Magnetic moments of RbK7Mn2O6 (C2/m)

The starting structure is that of RbNa7Co2O6 (C2/m), with Co replaced by Mn, and Na replaced by K.

Method
VASP relaxed the atoms and the lattice in PBE+U, with PBE PAW potentials (O, K_sv, Mn_pv, Rb_sv), a 520 eV cutoff, Gaussian smearing of 0.05 eV, U = 3.9 eV on Mn d and 5×5×2 k-points along the computed cell's own vectors. r2SCAN was run once at that geometry, with no U, from the same starting spins. The spins are collinear and spin–orbit coupling is left out, so no moment has an orbital part. An atom's moment is the part within a sphere round it, so the atoms' moments needn't add up to the cell's. In a test, such moments on V to Ni lay typically 0.2 to 0.4 μB from measured ordered moments. In a test, a search of spin orders like the one below ended with antiparallel spins for three in four known antiferromagnets, and with parallel ones for seven in eight ferromagnets.

Computing times, on virtual CPUs of a shared Intel Xeon server
Method | k-points | Work | Runs | Total CPU time
PBE+U (VASP) | 5×5×2 | 1 cell of 16 atoms, relaxed | 6 | 2.1 h
r2SCAN (VASP) | 5×5×2 | 1 cell of 16 atoms, fixed geometry | 1 | 56 min
A total includes any relaxation, mostly from another method's geometry, and further runs for band edges, spin states, other properties or references, whose cells and meshes can differ.

A machine-learned potential finds that the relaxed structure, once disturbed, distorts and gains about 12 meV per atom or more. The PBE+U formation energy is against the pure elements, each relaxed by the same method but with no U on Mn. It includes the fitted corrections of Wang et al. (2021) that the Materials Project uses: −0.687 eV for each O and −1.668 eV for each Mn. In a test on known compounds, such values lay typically 0.05 eV per atom from measured enthalpies, and over 0.18 in one case of ten. It doesn't show whether the crystal is stable against other compounds.

Structure
The crystal is monoclinic (C2/m). Its 16-atom cell in extended XYZ format, in Å:
16
Lattice="6.1834 -2.5046 -0.1081 6.1834 2.5046 -0.1081 -0.505 0 12.0488" pbc="T T T"
O 4.851 0 9.185
O 3.973 0 1.331
O 7.889 0 10.502
O 3.914 0 4.666
O 7.011 0 2.647
O 7.948 0 7.166
K 1.731 0 2.72
K 3.101 0 7.164
K 9.389 0 0.981
K 8.761 0 4.668
K 10.131 0 9.113
K 2.472 0 10.851
K 6.183 0 -0.108
Mn 5.071 0 3.045
Mn 6.791 0 8.788
Rb -0.253 0 6.024

Spin moments in μB, in the same order of atoms:
PBE+U: −0.02 0.05 −0.05 0.01 0.02 −0.01 0.00 0.00 0.00 0.00 0.00 0.00 0.00 4.43 −4.43 0.00
r2SCAN: −0.06 0.09 −0.09 0.05 0.06 −0.05 0.00 0.00 0.00 0.00 0.00 0.00 0.00 4.24 −4.24 0.00

Results
Net spin moment of the 16-atom cell: PBE+U gives 0.00 μB, r2SCAN gives 0.00 μB
Formation energy: PBE+U gives −1.465 eV/atom
Volume: PBE+U gives 23.31 Å³ per atom

In PBE+U the state given has antiparallel spins that cancel, and a gap at the computed k-points. Its spins started with sizes of 5 μB on Mn. The crystal was first relaxed from a start with parallel spins, and one other pattern of signs was then tried at that geometry. That lay 4 meV per atom of Mn below the first state, so it was relaxed in its turn and is the one given. The first had parallel spins, with a net moment of 9.98 μB for this cell. So small a difference leaves the true order open. The relaxation kept the symmetry of the atoms and their starting spins. Any distortions of under 0.02 Å were then averaged out.